Computed properties of Cr3Se4 (P-1)

The starting structure is Materials Project mp-27840.

Structure relaxed by PBEsol in our DFT code. Also run on that structure: TM (VASP).

Computing times, on virtual CPUs of a shared Intel Xeon server
Method | k-points | One run
PBEsol (our DFT code) | 5×5×4 | 93 s on 8 CPUs
TM (VASP) | 5×5×4 | not given
HISS (our DFT code) | 3×3×3 | 9.3 min on 6 CPUs
HSE06 (VASP) | 3×3×3 | not given
PBEsol+DMFT (w2dynamics) | 10×6×6 | not given
One run is the wall time to compute the 14-atom cell from scratch, at fixed geometry with those k-points, plus any analysis of its bands, orbitals and charges, which differs between methods. DMFT's k-points and times are for primitive cells, which can have fewer atoms, and one run covers its bands and all the iterations of its loop.

TM is Tao and Mo's meta-GGA, which comes from an expansion of the density matrix. The density of states is a broadened average over interpolated bands, and can be 20% or more from the value at the Fermi level itself. Bulk Cr3Se4 was computed with one antiparallel order, which can lower its symmetry. At its relaxed geometry under PBEsol, the parallel order ends about 120 meV per magnetic atom higher, and no other order was tried. The k-mesh alone can make changes of about 3% in the density of states, so its trend here is hardly resolved.

data_Cr3Se4
_symmetry_space_group_name_H-M 'P-1'
_symmetry_Int_Tables_number 2
_cell_length_a 3.481
_cell_length_b 6.257
_cell_length_c 6.652
_cell_angle_alpha 116.32
_cell_angle_beta 104.38
_cell_angle_gamma 91.25
loop_
_atom_site_label
_atom_site_fract_x
_atom_site_fract_y
_atom_site_fract_z
Cr1 0.5 0.5 0
Cr2 0.2242 0.2123 0.4909
Se1 0.1367 0.468 0.2691
Se2 0.4061 0.0493 0.7705

Method | Formation energy (eV/atom) | Volume per atom (Å³) | Density of states within 0.4 eV of E_F (states/eV per atom)
PBEsol | −0.460 | 17.76 | 0.50
TM | n/a | n/a | 0.45

It has no band gap in PBEsol, and the states at the Fermi level are mainly Cr d. Dynamical mean-field theory (PBEsol+DMFT in w2dynamics; U = 4.5 eV and J = 0.7 eV on Cr d; a static U of 3 eV on Se p) describes the paramagnet at 600 K. Such results depend on U and J, and some true Mott insulators stay metals. The paramagnet is a bad metal, in which d electrons of Cr scatter too strongly to form quasiparticles, so it has no mass enhancement. It has unscreened d moments of up to 3.4 μB.

The machine-learned potential PET-OMat-S relaxes the crystal into a higher symmetry, or very nearly so.